Relaxed structures: In2GaAlAs4

One point defect at a time was put into In2GaAlAs4: Al vacancy; In-on-Al antisite; As-on-In antisite. The perfect cell has 32 atoms. Its lattice was held, and the atoms relaxed.

A neutral Al vacancy in In2GaAlAs4 (Pmm2), 32-atom cell, spin-polarized, relaxed in PBE (GPAW):
{"group": "Fmm2", "cell": {"a": 16.841, "b": 16.842, "c": 11.927}, "sites": [["Al", "4a", 0, 0, 0.2494], ["Al", "8c", 0, 0.25, 0.2452], ["As", "8c", 0, 0.1176, 0.6521], ["As", "8c", 0, 0.1237, 0.1315], ["As", "8d", 0.1171, 0, 0.8492], ["As", "8d", 0.1229, 0, 0.3695], ["As", "16e", 0.1235, 0.2492, 0.3656], ["As", "16e", 0.2493, 0.1239, 0.133], ["Ga", "8b", 0.25, 0.25, 0.25], ["Ga", "8d", 0.2498, 0, 0.755], ["In", "16e", 0.1198, 0.1254, 0.5072], ["In", "16e", 0.1248, 0.1206, 0.9931]]}

A neutral In-on-Al antisite in In2GaAlAs4 (Pmm2), 32-atom cell, relaxed in PBE (GPAW):
{"group": "Fmm2", "cell": {"a": 16.841, "b": 16.842, "c": 11.927}, "sites": [["Al", "4a", 0, 0, 0.2496], ["Al", "8c", 0, 0.2476, 0.2492], ["As", "8c", 0, 0.1237, 0.1351], ["As", "8c", 0, 0.1322, 0.6291], ["As", "8d", 0.123, 0, 0.366], ["As", "8d", 0.1315, 0, 0.8719], ["As", "16e", 0.1245, 0.2495, 0.864], ["As", "16e", 0.2495, 0.1252, 0.6349], ["Ga", "8b", 0.25, 0.25, 0.2502], ["Ga", "8d", 0.2475, 0, 0.2508], ["In", "4a", 0, 0, 0.7498], ["In", "16e", 0.1257, 0.1263, 0.0018], ["In", "16e", 0.1258, 0.1261, 0.4982]]}

A neutral As-on-In antisite in In2GaAlAs4 (Pmm2), 32-atom cell, relaxed in PBE (GPAW):
32
Lattice="0 8.4203 5.9637 0 -8.4203 5.9637 8.4208 0 -5.9637" pbc="T T T"
As 4.183 -2.113 -1.36
As 8.406 -2.116 -1.389
As 4.211 2.117 -1.372
Al 4.202 -4.215 0.011
Al 8.413 -4.202 -0.009
Ga 0.008 0.012 0.01
Ga 4.203 0.012 0.01
Ga 8.412 -0.007 -0.01
As 6.316 -4.208 1.357
As 2.105 0.012 1.402
As 6.317 0.002 1.386
As 6.315 4.212 1.357
In 6.316 -6.306 2.982
In 2.105 -2.116 2.982
In 6.345 -2.111 2.977
In 2.105 2.14 2.986
In 6.316 2.114 2.982
As 2.105 6.299 2.982
In 6.287 6.309 2.977
As -0.001 -6.303 4.591
As 4.225 -2.116 4.575
As 0 2.12 4.592
As 4.21 2.12 4.592
As 0.027 6.308 4.604
Al 4.218 -4.202 5.955
Ga 4.219 -0.007 5.954
Al 0.008 4.205 5.975
As 2.105 -4.194 7.3
As 2.105 -0.038 7.344
As 6.314 0.002 7.35
As 2.105 4.192 7.338
In 2.105 2.081 8.951
